Relaxed structures: Ge3N4

One point defect at a time was put into Ge3N4: N vacancy (site 2 of 4); N vacancy (site 3 of 4); Ge vacancy (site 1 of 2). The perfect cell has 28 atoms. Its lattice was held, and the atoms relaxed.

A neutral N vacancy (site 2 of 4) in Ge3N4 (P31c), 28-atom cell, spin-polarized, relaxed in PBEsol (GPAW):
{"group": "P3", "cell": {"a": 8.266, "c": 5.978}, "sites": [["Ge", "3d", 0.0823, 0.5145, 0.8072], ["Ge", "3d", 0.0892, 0.8335, 0.5078], ["Ge", "3d", 0.2405, 0.1558, 0.0083], ["Ge", "3d", 0.5146, 0.0835, 0.3051], ["N", "1a", 0, 0, 0.5082], ["N", "1b", "1/3", "2/3", 0.8738], ["N", "1c", "2/3", "1/3", 0.3743], ["N", "3d", 0.002, 0.6866, 0.762], ["N", "3d", 0.0457, 0.3927, 0.5331], ["N", "3d", 0.3163, 0.312, 0.2601], ["N", "3d", 0.3951, 0.0503, 0.0312]]}

A neutral N vacancy (site 3 of 4) in Ge3N4 (P31c), 28-atom cell, spin-polarized, relaxed in PBEsol (GPAW):
27
Lattice="0 0 5.9783 8.2659 0 0 -4.133 7.1585 0" pbc="T T T"
N 4.162 7.096 0.087
N 0.002 4.776 0.795
Ge -1.692 4.106 1.122
Ge 1.409 3.638 1.197
Ge 0.272 6.575 1.166
N 2.674 0.045 1.438
N -1.316 2.303 1.418
N 2.815 4.841 1.432
N -2.488 4.774 2.679
N 1.192 2.772 2.849
N 1.135 6.831 2.79
Ge 2.758 5.945 2.936
Ge -2.429 6.626 2.913
N 8.216 0.082 3.022
Ge -0.484 1.923 3.064
N 4.176 2.351 3.765
Ge 5.647 3.482 4.02
Ge 4.387 0.551 4.158
Ge 2.479 3.05 4.167
N 2.631 0.005 4.412
N 2.837 4.852 4.417
N 5.427 4.356 5.68
N 5.29 0.278 5.757
N 1.739 2.45 5.777
Ge 1.747 0.6 5.933
Ge 6.926 1.2 5.888
Ge 3.825 5.285 5.923

A neutral Ge vacancy (site 1 of 2) in Ge3N4 (P31c), 28-atom cell, spin-polarized, relaxed in r2SCAN (VASP):
27
Lattice="0 0 5.9449 8.2227 0 0 -4.1114 7.1211 0" pbc="T T T"
N 0.252 4.926 0.461
Ge 1.085 3.408 1.127
Ge 0.278 6.629 1.192
N -0.803 2.452 1.306
N 2.677 4.762 1.416
N -1.474 7.106 1.453
N 1.243 2.723 2.838
N -2.631 4.649 2.764
N 1.125 6.832 2.811
Ge -0.327 1.784 2.926
Ge 2.693 5.869 2.912
Ge -2.37 6.468 2.924
N 4.105 7.071 2.953
N 4.097 2.365 3.817
Ge 4.386 0.599 4.189
Ge 2.425 3.032 4.163
Ge 5.517 3.468 4.179
N 6.875 2.251 4.347
N 2.709 4.834 4.41
N -1.446 7.062 4.401
N 1.779 2.348 5.742
N 5.376 4.53 5.697
N 5.241 0.485 5.837
Ge 1.737 0.513 5.889
Ge 6.903 1.323 5.936
Ge 3.694 5.284 5.91
N 4.084 7.09 5.882

A neutral Ge vacancy (site 1 of 2) in Ge3N4 (P31c), 28-atom cell, spin-polarized, relaxed in PBEsol (GPAW):
27
Lattice="0 0 5.9783 8.2659 0 0 -4.133 7.1585 0" pbc="T T T"
N 0.241 4.942 0.448
Ge 1.129 3.467 1.144
Ge 0.278 6.641 1.197
N -0.799 2.468 1.303
N 2.694 4.777 1.434
N 2.656 0.003 1.474
N -2.575 4.652 2.75
N 1.247 2.731 2.848
N 1.145 6.883 2.817
Ge -0.331 1.785 2.948
Ge 2.715 5.893 2.936
Ge -2.376 6.468 2.943
N 4.133 7.103 2.985
N 4.115 2.392 3.829
Ge 4.415 0.609 4.207
Ge 2.429 3.048 4.194
Ge 5.549 3.517 4.185
N 6.886 2.248 4.363
N -1.452 7.109 4.426
N 2.672 4.867 4.464
N 5.404 4.562 5.718
N 1.769 2.359 5.778
Ge 1.743 0.509 5.929
N 5.252 0.496 5.873
Ge 3.718 5.301 5.948
N 4.095 7.129 5.931
Ge 6.923 1.322 5.959
